Relaxed structures: PbSn4SeTe4

In PbSn4SeTe4, every Pb atom was replaced by Mg, Zn, Ge or Cd. Each began in the structure of PbSn4SeTe4, and the atoms and the lattice relaxed within its symmetry.

CdSn4SeTe4 (Fmm2), held on the lattice of PbSn4SeTe4, relaxed in PBE:
{"group": "Fmm2", "cell": {"a": 6.386, "b": 6.39, "c": 32.13}, "sites": [["Cd", "4a", 0, 0, 0.0047], ["Se", "4a", 0, 0, 0.2965], ["Sn", "4a", 0, 0, 0.2073], ["Sn", "4a", 0, 0, 0.4011], ["Sn", "4a", 0, 0, 0.6005], ["Sn", "4a", 0, 0, 0.8016], ["Te", "4a", 0, 0, 0.0974], ["Te", "4a", 0, 0, 0.4957], ["Te", "4a", 0, 0, 0.697], ["Te", "4a", 0, 0, 0.8983]]}
